Relaxed structures: CoPdGeSi

Films of CoPdGeSi with (100) faces were cut to different thicknesses. Each has the bulk's composition, and bare surfaces. Indices refer to the conventional cell of the ordered crystal (P21). The in-plane lattice was held at the bulk's, and all atoms relaxed.

The (100) surface of CoPdGeSi (P21), 4.7 Å film, relaxed in PBEsol (GPAW):
8
Lattice="4.691 0 0 0 4.719 0 0 0 16.451" pbc="T T F"
Pd 0.728 4.255 6.737
Si 1.588 1.862 6.88
Ge 3.09 4.219 7.237
Co 3.976 1.889 7.537
Co 1.63 2.874 8.914
Ge 0.744 0.545 9.214
Si 3.934 2.901 9.571
Pd 3.074 0.508 9.714

The (100) surface of CoPdGeSi (P21), 9.4 Å film, relaxed in PBEsol (GPAW):
16
Lattice="4.691 0 0 0 4.719 0 0 0 21.1458" pbc="T T F"
Pd 0.741 4.164 6.645
Si 1.632 1.885 6.843
Ge 3.103 4.204 7.256
Co 3.999 1.867 7.676
Ge 0.727 0.476 8.915
Co 1.637 2.849 9.045
Si 3.932 2.78 9.784
Pd 2.992 0.483 9.879
Pd 0.647 4.325 11.267
Si 1.586 2.027 11.362
Co 3.983 1.958 12.101
Ge 3.072 4.332 12.231
Co 1.654 2.941 13.469
Ge 0.757 0.603 13.89
Si 3.978 2.923 14.302
Pd 3.087 0.644 14.501

The (100) surface of CoPdGeSi (P21), 14.1 Å film, relaxed in PBEsol (GPAW):
24
Lattice="4.691 0 0 0 4.719 0 0 0 25.8406" pbc="T T F"
Pd 0.732 4.159 6.639
Si 1.627 1.884 6.808
Ge 3.094 4.198 7.245
Co 3.994 1.855 7.663
Ge 0.748 0.484 8.898
Co 1.662 2.842 9.029
Si 3.937 2.782 9.75
Pd 3 0.507 9.93
Pd 0.646 4.251 11.23
Si 1.626 2.035 11.357
Co 3.996 1.93 12.224
Ge 3.083 4.255 12.255
Ge 0.738 0.597 13.586
Co 1.651 2.922 13.616
Si 3.971 2.816 14.483
Pd 2.992 0.601 14.611
Pd 0.654 4.344 15.911
Si 1.592 2.07 16.091
Co 4.008 2.01 16.812
Ge 3.094 4.368 16.943
Co 1.649 2.997 18.178
Ge 0.748 0.654 18.596
Si 3.972 2.967 19.032
Pd 3.078 0.692 19.202
